ZrPd2In (P63/mmc)

The starting structure is a calculated one from the Alexandria database (agm002247296).

r2SCAN: meta-GGA DFT (our DFT code), gave the structure
HSE06: hybrid DFT (our DFT code), relaxed for itself
PBEsol: plane-wave DFT (our DFT code), relaxed for itself

Computing times, on virtual CPUs of a shared AMD EPYC server
Method | k-points | One run
r2SCAN (our DFT code) | 10×10×5 | 46 s on 1 CPU
PBEsol (our DFT code) | 10×10×5 | 30 s on 1 CPU
r2SCAN+rVV10 (our DFT code) | 10×10×5 | 35 s on 1 CPU
HSE06 (our DFT code) | 8×8×4 | 61 s on 6 CPUs
One run is the wall time to compute the 8-atom cell from scratch, at fixed geometry with those k-points, plus any analysis of its bands, orbitals and charges, which differs between methods.

The resistivity is only the part that phonons cause in a perfect, ordered crystal, by the Boltzmann equation with harmonic phonons and no thermal expansion. In tests, half of 74 compounds measured 1.1 to 2 times r2SCAN's value, or 1.2 to 2.1 times PBEsol's, in part from their defects. A quarter measured more, carbides often several times as much, and a few about a third less than was computed. The mean over directions is the inverse of the mean conductivity, and is near a polycrystal's value. HSE06 tends to make a metal's bands too wide and its moments too large, so a GGA is often nearer to measurement.

The crystal is hexagonal (P63/mmc). Its primitive cell in fractional coordinates:
a, b, c = 4.497, 4.497, 8.486 Å; α, β, γ = 90°, 90°, 120°
Zr 0.3333 0.6667 0.25
Zr 0.6667 0.3333 0.75
Pd 0.3333 0.6667 0.5886
Pd 0.6667 0.3333 0.4114
Pd 0.6667 0.3333 0.0886
Pd 0.3333 0.6667 0.9114
In 0 0 0
In 0 0 0.5

Method | Formation energy (eV/atom) | Volume per atom (Å³) | Resistivity from phonons at 300 K (mean over directions), in μΩ cm | Bulk modulus (GPa)
r2SCAN | −0.703 | 18.57 | 24.5 | n/a
HSE06 | −0.805 | 18.53 | n/a | n/a
PBEsol | −0.669 | 18.17 | 23.0 | 152

It has no band gap in r2SCAN. It has none in HSE06 either. GAM in the program VASP disagrees on the formation energy, giving −0.442 eV/atom.

A sample of this composition has been made, with a cell that fits Fm-3m (Klimczuk et al., 2012).

At 0 K, r2SCAN finds no imaginary vibration in a supercell of 144 atoms.